Computed properties of Mg2AgGaS4 (I-42m)

The starting structure is a calculated one from the Alexandria database (agm004872939).

The geometry is from r2SCAN (our DFT code, 500 eV cutoff) under symmetry constraints. Values from the hybrid HSE06 (VASP), PBEsol (our DFT code) and the machine-learned potential PET-MAD-S 1.6 follow a separate relaxation.

Computing times, on virtual CPUs of a shared Intel Xeon server
Method | k-points | One run
r2SCAN (our DFT code) | 6×6×6 | 3.7 min on 1 CPU
PBEsol (our DFT code) | 6×6×6 | 72 s on 1 CPU
r2SCAN+rVV10+SOC (our DFT code) | 6×6×6 | 3.8 min on 2 CPUs
PBE0 (VASP) | 3×3×3 | not given
HSE06 (VASP) | 3×3×3 | not given
PET-MAD-S 1.6 | n/a | under 1 s on 1 CPU
One run is the wall time to compute the 8-atom cell from scratch, at fixed geometry with those k-points, plus any analysis of its bands, orbitals and charges, which differs between methods. Semilocal runs correct the energies, forces and stresses of PBE0 (VASP) and HSE06 (VASP) for a coarse k-mesh, and a single run's time leaves them out.

The formation energy's elemental references include the S8 molecule. The HSE06 k-mesh is coarse, which can put its gap about 0.05 eV off.

Property | r2SCAN | HSE06 | PBEsol | PET-MAD-S 1.6
Band gap (eV) | 2.62 | 3.29 | 2.04 | n/a
Formation energy (eV/atom) | −1.163 | −1.093 | −0.980 | −1.166
Volume per atom (Å³) | 22.11 | 22.18 | 21.74 | 22.14
Mean static permittivity | 7.3 | n/a | 8.0 | n/a
Bulk modulus (GPa) | n/a | n/a | 64 | 61
Harmonic-mean electron mass (m_e) | 0.242 | 0.237 | 0.211 | n/a
Harmonic-mean hole mass (m_e) | 1.99 | 1.92 | n/a | n/a

In r2SCAN the valence edge is mainly S p and Ag d. HLE16 in the program VASP disagrees on the harmonic-mean hole mass, giving 2.80 m_e.

At 0 K, r2SCAN finds no imaginary vibration at the zone centre.

The crystal is tetragonal (I-42m). Its primitive cell in POSCAR format:
Mg2AgGaS4
1.0
-2.869 2.869 5.3721
2.869 -2.869 5.3721
2.869 2.869 -5.3721
Mg S Ga Ag
2 4 1 1
Direct
0.25 0.75 0.5
0.75 0.25 0.5
0.1477 0.6049 0
0.3951 0.3951 0.5428
0.6049 0.1477 0
0.8523 0.8523 0.4572
0.5 0.5 0
0 0 0

Mg has 4 S at 2.45 Å; Ga has 4 S at 2.28 Å; Ag has 4 S at 2.57 Å.